Relaxed structures: Ta4Pt

One point defect at a time was put into Ta4Pt: Pt vacancy; Ta-on-Pt antisite. The perfect cell has 25 atoms. Its lattice was held, and the atoms relaxed.

Ta4Pt (I4/m), relaxed in PBEsol:
{"group": "I4/m", "cell": {"a": 7.091, "c": 3.393}, "sites": [["Pt", "2a", 0, 0, 0], ["Ta", "8h", 0.1022, 0.3025, 0.5]]}

Ta4Pt (I4/m), relaxed in r2SCAN+rVV10+SOC:
{"group": "I4/m", "cell": {"a": 7.107, "c": 3.403}, "sites": [["Pt", "2a", 0, 0, 0], ["Ta", "8h", 0.1016, 0.6982, 0.5]]}

A neutral Pt vacancy in Ta4Pt (I4/m), 25-atom cell, relaxed in r2SCAN:
{"group": "I4/m", "cell": {"a": 7.135, "c": 17.061}, "sites": [["Pt", "4e", 0, 0, 0.1981], ["Pt", "4e", 0, 0, 0.3969], ["Ta", "8h", 0.0943, 0.7001, 0.5], ["Ta", "16i", 0.0967, 0.7032, 0.0979], ["Ta", "16i", 0.1014, 0.697, 0.3007]]}

A neutral Pt vacancy in Ta4Pt (I4/m), 25-atom cell, relaxed in PBEsol:
{"group": "I4/m", "cell": {"a": 7.091, "c": 16.966}, "sites": [["Pt", "4e", 0, 0, 0.1987], ["Pt", "4e", 0, 0, 0.3976], ["Ta", "8h", 0.0947, 0.6999, 0.5], ["Ta", "16i", 0.097, 0.7031, 0.0979], ["Ta", "16i", 0.1015, 0.6969, 0.3008]]}

A neutral Pt vacancy in Ta4Pt (I4/m), 25-atom cell, relaxed in r2SCAN+rVV10+SOC:
{"group": "I4/m", "cell": {"a": 7.107, "c": 17.014}, "sites": [["Pt", "4e", 0, 0, 0.1979], ["Pt", "4e", 0, 0, 0.397], ["Ta", "8h", 0.0939, 0.7008, 0.5], ["Ta", "16i", 0.0967, 0.7041, 0.0979], ["Ta", "16i", 0.1012, 0.6975, 0.3006]]}

A neutral Ta-on-Pt antisite in Ta4Pt (I4/m), 25-atom cell, relaxed in r2SCAN:
{"group": "I4/m", "cell": {"a": 7.135, "c": 17.061}, "sites": [["Pt", "4e", 0, 0, 0.1923], ["Pt", "4e", 0, 0, 0.4024], ["Ta", "2a", 0, 0, 0], ["Ta", "8h", 0.1039, 0.6975, 0.5], ["Ta", "16i", 0.099, 0.7015, 0.2995], ["Ta", "16i", 0.1032, 0.6952, 0.0997]]}

A neutral Ta-on-Pt antisite in Ta4Pt (I4/m), 25-atom cell, relaxed in PBEsol:
{"group": "I4/m", "cell": {"a": 7.091, "c": 16.966}, "sites": [["Pt", "4e", 0, 0, 0.1926], ["Pt", "4e", 0, 0, 0.4019], ["Ta", "2a", 0, 0, 0], ["Ta", "8h", 0.1037, 0.6978, 0.5], ["Ta", "16i", 0.0994, 0.7009, 0.2995], ["Ta", "16i", 0.1037, 0.6952, 0.0996]]}

A neutral Ta-on-Pt antisite in Ta4Pt (I4/m), 25-atom cell, relaxed in r2SCAN+rVV10+SOC:
{"group": "I4/m", "cell": {"a": 7.107, "c": 17.014}, "sites": [["Pt", "4e", 0, 0, 0.192], ["Pt", "4e", 0, 0, 0.4027], ["Ta", "2a", 0, 0, 0], ["Ta", "8h", 0.1035, 0.6979, 0.5], ["Ta", "16i", 0.0987, 0.7023, 0.2995], ["Ta", "16i", 0.1029, 0.6956, 0.0998]]}
